Computed properties of WNbSi4 (P4/nmm)

WNbSi4 was derived from WMoSi4 (P4/nmm; itself made from WSi2 by substitution) by replacing Mo by Nb.

How was it computed?
Structure relaxed by r2SCAN in our DFT code. Relaxed separately: the hybrid HSE06 (our DFT code) and PBEsol (our DFT code).

Computing times, on virtual CPUs of a shared AMD EPYC server
Method | k-points | One run
r2SCAN (our DFT code) | 11×11×2 | 63 s on 1 CPU
PBEsol (our DFT code) | 11×11×2 | 32 s on 1 CPU
r2SCAN-L (VASP) | 11×11×2 | not given
r2SCAN+SOC (our DFT code) | 11×11×2 | 62 s on 2 CPUs
HSE06 (our DFT code) | 10×10×2 | 64 s on 4 CPUs
HSE03 (our DFT code) | 10×10×2 | 64 s on 4 CPUs
One run is the wall time to compute the 12-atom cell from scratch, at fixed geometry with those k-points, plus any analysis of its bands, orbitals and charges, which differs between methods.

The resistivity is only the part that phonons cause in a perfect, ordered crystal, by the Boltzmann equation with harmonic phonons and no thermal expansion. In tests, half of 74 compounds measured 1.1 to 2 times r2SCAN's value, or 1.2 to 2.1 times PBEsol's, in part from their defects. A quarter measured more, carbides often several times as much, and a few about a third less than was computed. Spin-orbit coupling is left out, and can matter with W: in tests with Ta, W, Re, Ir and Pt, leaving it out put the resistivity 4 to 36% low. The mean over directions is the inverse of the mean conductivity, and is near a polycrystal's value. HSE06 tends to make a metal's bands too wide and its moments too large, so a GGA is often nearer to measurement.

What does the calculation predict?
Property | r2SCAN | HSE06 | PBEsol
Formation energy (eV/atom) | −0.371 | −0.438 | −0.511
Volume per atom (Å³) | 13.99 | 13.90 | 13.88
Resistivity from phonons at 300 K (mean over directions), in μΩ cm | 17.8 | n/a | 16.8
Bulk modulus (GPa) | n/a | n/a | 207

It has no band gap in r2SCAN, and the states at the Fermi level are mainly Nb d, W d and Si p. It has none in HSE06 or HSE03 either.

What is known of its stability?
At 0 K, r2SCAN finds no imaginary vibration in a supercell of 384 atoms.

Where are the atoms?
Tetragonal, P4/nmm (No. 129, origin choice 1), with a = 3.236 Å, c = 16.032 Å
Si 2c (0, 1/2, 0.2965), 2c (0, 1/2, 0.4585), 2c (1/2, 0, 0.2138), 2c (1/2, 0, 0.0411)
Nb 2c (0, 1/2, 0.1285)
W 2c (1/2, 0, 0.3787)